Relaxed structures: CaWO4

In CaWO4, a fraction x of the Ca atoms was replaced by Ba. Every composition used one cell of 12 atoms with 2 of these sites, and the atoms and the lattice relaxed.

BaCaW2O8 (I-4), relaxed in WC (SIESTA):
{"group": "I-4", "cell": {"a": 5.447, "c": 11.921}, "sites": [["Ba", "2d", 0, 0.5, 0.75], ["Ca", "2a", 0, 0, 0], ["O", "8g", 0.126, 0.259, 0.1637], ["O", "8g", 0.1584, 0.7699, 0.5804], ["W", "2b", 0, 0, 0.5], ["W", "2c", 0, 0.5, 0.25]]}
